LaScFe4 (F-43m)

LaScFe4 was derived from YScFe4 (F-43m; itself made from YFe2 by substitution) by replacing Y by La.

Structure relaxed by PBEsol in the program VASP. Relaxed separately: the machine-learned potential SevenNet-0.

Computing times, on virtual CPUs of a shared server
Method | k-points | One run
PBEsol (VASP) | 9×9×9 | 62 s on 6 CPUs
SevenNet-0 | n/a | under 1 s on 1 CPU
One run is the wall time to compute the 6-atom cell from scratch, at fixed geometry with those k-points, plus any analysis of its bands, orbitals and charges, which differs between methods.

The density of states is a broadened average over interpolated bands, and can be 20% or more from the value at the Fermi level itself. Bulk LaScFe4 was computed with parallel spins. At its relaxed geometry under PBEsol, one antiparallel start ends about 170 meV per magnetic atom higher, and no other order was tried.

data_LaScFe4
_symmetry_space_group_name_H-M 'F-43m'
_symmetry_Int_Tables_number 216
_cell_length_a 7.093
_cell_length_b 7.093
_cell_length_c 7.093
_cell_angle_alpha 90
_cell_angle_beta 90
_cell_angle_gamma 90
loop_
_atom_site_label
_atom_site_fract_x
_atom_site_fract_y
_atom_site_fract_z
Sc1 0 0 0.5
Fe1 0.1258 0.1258 0.1258
La1 0.25 0.25 0.75

Property | PBEsol | SevenNet-0
Formation energy (eV/atom) | −0.034 | −0.094
Spin moment per atom (μB) | 1.12 | n/a
Volume per atom (Å³) | 14.87 | 16.15
Bulk modulus (GPa) | n/a | 84
Density of states at E_F (states/eV per atom) | 1.10 | n/a

It has no band gap in PBEsol, and the states at the Fermi level are mainly Fe d.

At 0 K, SevenNet-0 finds no imaginary vibration in a supercell of 48 atoms.